Relaxed structures: V2MoPd

The outermost plane of Pd on both faces of a (110) film of V2MoPd was replaced by Ni, Zn or Pt. The film has 20 atoms in its cell. They relaxed, at the in-plane lattice that an earlier step gave it.

A (110) film of V2MoPd, about 11 Å thick, relaxed in PBEsol:
20
Lattice="5.9652 0 0 0 4.3346 0 0 0 21.6695" pbc="T T F"
Mo 0 0 6.56
Pd 2.983 0 6.622
V 1.336 2.167 6.584
V 4.629 2.167 6.584
V 1.394 0 8.628
V 4.571 0 8.628
Mo 0 2.167 8.66
Pd 2.983 2.167 8.758
Mo 0 0 10.835
Pd 2.983 0 10.835
V 1.382 2.167 10.835
V 4.583 2.167 10.835
Pd 2.983 2.167 12.912
V 1.394 0 13.042
V 4.571 0 13.042
Mo 0 2.167 13.01
Pd 2.983 0 15.047
Mo 0 0 15.109
V 1.336 2.167 15.086
V 4.629 2.167 15.086

A (110) film of V2MoPd, about 11 Å thick, relaxed in r2SCAN:
20
Lattice="5.9652 0 0 0 4.3346 0 0 0 21.6695" pbc="T T F"
Mo 0 0 6.52
V 1.338 2.167 6.526
V 4.627 2.167 6.526
Pd 2.983 0 6.564
V 1.401 0 8.592
V 4.565 0 8.592
Mo 0 2.167 8.63
Pd 2.983 2.167 8.748
Mo 0 0 10.835
Pd 2.983 0 10.835
V 1.385 2.167 10.835
V 4.58 2.167 10.835
Pd 2.983 2.167 12.922
Mo 0 2.167 13.039
V 1.401 0 13.078
V 4.565 0 13.078
Mo 0 0 15.15
Pd 2.983 0 15.105
V 1.338 2.167 15.144
V 4.627 2.167 15.144

A (110) film of V2MoPd, about 11 Å thick, with Ni for the outermost Pd, relaxed in PBEsol:
20
Lattice="5.9652 0 0 0 4.3346 0 0 0 21.5494" pbc="T T F"
Mo 0 0 6.515
V 1.372 2.167 6.559
V 4.593 2.167 6.559
Ni 2.983 0 6.771
V 1.41 0 8.552
V 4.555 0 8.552
Mo 0 2.167 8.606
Pd 2.983 2.167 8.661
Mo 0 0 10.775
Pd 2.983 0 10.775
V 1.382 2.167 10.775
V 4.583 2.167 10.775
Mo 0 2.167 12.943
Pd 2.983 2.167 12.888
V 1.41 0 12.998
V 4.555 0 12.998
Ni 2.983 0 14.778
Mo 0 0 15.034
V 1.372 2.167 14.991
V 4.593 2.167 14.991

A (110) film of V2MoPd, about 11 Å thick, with Ni for the outermost Pd, relaxed in r2SCAN:
20
Lattice="5.9652 0 0 0 4.3346 0 0 0 21.5494" pbc="T T F"
Mo 0 0 6.478
V 1.38 2.167 6.5
V 4.585 2.167 6.5
Ni 2.983 0 6.727
V 1.416 0 8.52
V 4.549 0 8.52
Mo 0 2.167 8.579
Pd 2.983 2.167 8.626
Mo 0 0 10.775
Pd 2.983 0 10.775
V 1.388 2.167 10.775
V 4.577 2.167 10.775
Pd 2.983 2.167 12.923
V 1.416 0 13.029
V 4.549 0 13.029
Mo 0 2.167 12.971
Ni 2.983 0 14.823
V 1.38 2.167 15.05
V 4.585 2.167 15.05
Mo 0 0 15.071

A (110) film of V2MoPd, about 11 Å thick, with Zn for the outermost Pd, relaxed in PBEsol:
20
Lattice="5.9652 0 0 0 4.3346 0 0 0 21.5494" pbc="T T F"
Zn 2.983 0 6.381
Mo 0 0 6.479
V 1.332 2.167 6.577
V 4.633 2.167 6.577
V 1.405 0 8.559
V 4.561 0 8.559
Mo 0 2.167 8.624
Pd 2.983 2.167 8.676
Mo 0 0 10.775
Pd 2.983 0 10.775
V 1.375 2.167 10.775
V 4.59 2.167 10.775
Mo 0 2.167 12.925
Pd 2.983 2.167 12.874
V 1.405 0 12.991
V 4.561 0 12.991
V 1.332 2.167 14.973
V 4.633 2.167 14.973
Mo 0 0 15.071
Zn 2.983 0 15.169

A (110) film of V2MoPd, about 11 Å thick, with Zn for the outermost Pd, relaxed in r2SCAN:
20
Lattice="5.9652 0 0 0 4.3346 0 0 0 21.5494" pbc="T T F"
Zn 2.983 0 6.315
Mo 0 0 6.438
V 1.348 2.167 6.518
V 4.618 2.167 6.518
V 1.41 0 8.528
V 4.555 0 8.528
Mo 0 2.167 8.598
Pd 2.983 2.167 8.625
Mo 0 0 10.775
Pd 2.983 0 10.775
V 1.382 2.167 10.775
V 4.583 2.167 10.775
Pd 2.983 2.167 12.924
V 1.41 0 13.022
V 4.555 0 13.022
Mo 0 2.167 12.951
V 1.348 2.167 15.032
V 4.618 2.167 15.032
Mo 0 0 15.111
Zn 2.983 0 15.235

A (110) film of V2MoPd, about 11 Å thick, with Pt for the outermost Pd, relaxed in PBEsol:
20
Lattice="5.9652 0 0 0 4.3346 0 0 0 21.5494" pbc="T T F"
Mo 0 0 6.487
V 1.367 2.167 6.503
V 4.598 2.167 6.503
Pt 2.983 0 6.586
V 1.394 0 8.565
V 4.571 0 8.565
Mo 0 2.167 8.586
Pd 2.983 2.167 8.714
Mo 0 0 10.775
Pd 2.983 0 10.775
V 1.378 2.167 10.775
V 4.587 2.167 10.775
Pd 2.983 2.167 12.835
V 1.394 0 12.985
V 4.571 0 12.985
Mo 0 2.167 12.964
Pt 2.983 0 14.963
V 1.367 2.167 15.046
V 4.598 2.167 15.046
Mo 0 0 15.062

A (110) film of V2MoPd, about 11 Å thick, with Pt for the outermost Pd, relaxed in r2SCAN:
20
Lattice="5.9652 0 0 0 4.3346 0 0 0 21.5494" pbc="T T F"
Mo 0 0 6.447
V 1.37 2.167 6.443
V 4.595 2.167 6.443
Pt 2.983 0 6.527
V 1.404 0 8.523
V 4.561 0 8.523
Mo 0 2.167 8.556
Pd 2.983 2.167 8.714
Mo 0 0 10.775
Pd 2.983 0 10.775
V 1.381 2.167 10.775
V 4.584 2.167 10.775
Pd 2.983 2.167 12.836
V 1.404 0 13.027
V 4.561 0 13.027
Mo 0 2.167 12.994
Pt 2.983 0 15.023
Mo 0 0 15.103
V 1.37 2.167 15.106
V 4.595 2.167 15.106
